Relaxed structures: AlP

Biaxial strain was applied to AlP in the (001) plane. Positive strain is tensile. The atoms and the rest of the lattice relaxed, so that the only stress is the imposed one.

AlP (F-43m), +0.75% biaxial strain in the (001) plane, relaxed in PBE (ABINIT):
{"group": "I-4m2", "cell": {"a": 3.923, "c": 5.466}, "sites": [["Al", "2a", 0, 0, 0], ["P", "2c", 0, 0.5, 0.25]]}

AlP (F-43m), +1.5% biaxial strain in the (001) plane, relaxed in PBE (ABINIT):
{"group": "I-4m2", "cell": {"a": 3.952, "c": 5.425}, "sites": [["Al", "2a", 0, 0, 0], ["P", "2d", 0, 0.5, 0.75]]}

AlP (F-43m), +2.25% biaxial strain in the (001) plane, relaxed in PBE (ABINIT):
{"group": "I-4m2", "cell": {"a": 3.981, "c": 5.383}, "sites": [["Al", "2a", 0, 0, 0], ["P", "2c", 0, 0.5, 0.25]]}

AlP (F-43m), +2.25% biaxial strain in the (001) plane, other dimensions held, relaxed in PBE (ABINIT):
{"group": "I-4m2", "cell": {"a": 3.981, "c": 5.507}, "sites": [["Al", "2a", 0, 0, 0], ["P", "2c", 0, 0.5, 0.25]]}
